Crystal record: Cd2Ge2PBi2As (C2)

Cd2Ge2PBi2As was built from Cd2Ge2PAs3 (C2) by replacing 66.7% of the As by Bi in an ordered pattern.

Method
The geometry is from PBEsol (VASP, 500 eV cutoff) under symmetry constraints. Single-point runs followed with r2SCAN (GPAW). Values from the machine-learned potential PET-OMat-S follow a separate relaxation.

Computing times, on virtual CPUs of a shared Intel Xeon server
Method | k-points | One run
PBEsol (VASP) | 8×8×8 | not given
r2SCAN (GPAW) | 8×8×8 | 11 min on 8 CPUs
PET-OMat-S | n/a | under 1 s on 1 CPU
One run is the wall time to compute the 8-atom cell from scratch, at fixed geometry with those k-points, plus any analysis of its bands, orbitals and charges, which differs between methods.

The formation energy's elemental references include orthorhombic P. The density of states is a broadened average over interpolated bands, and can be 20% or more from the value at the Fermi level itself.

Structure
The crystal is monoclinic, C2 (No. 5), with a = 13.411 Å, b = 6.301 Å, c = 5.934 Å, β = 115.5°. Its sites are P 2b (0, 0.714, 1/2); Ge 4c (0.1178, 0.515, 0.372); As 2a (0, 0.297, 0); Bi 4c (0.2505, 0.763, 0.242); Cd 4c (0.0931, 0.000, 0.831).

Properties
Property | Method and value
Formation energy (eV/atom) | PBEsol gives 0.105, PET-OMat-S gives 0.080
Volume per atom (Å³) | PBEsol gives 28.29, PET-OMat-S gives 30.03
Bulk modulus (GPa) | PET-OMat-S gives 42
Density of states within 0.4 eV of E_F (states/eV per atom) | PBEsol gives 0.14, r2SCAN gives 0.08

It has no band gap in PBEsol.

Stability
At 0 K, PET-OMat-S finds no imaginary vibration in a supercell of 64 atoms. In PBEsol it is unstable against its elements.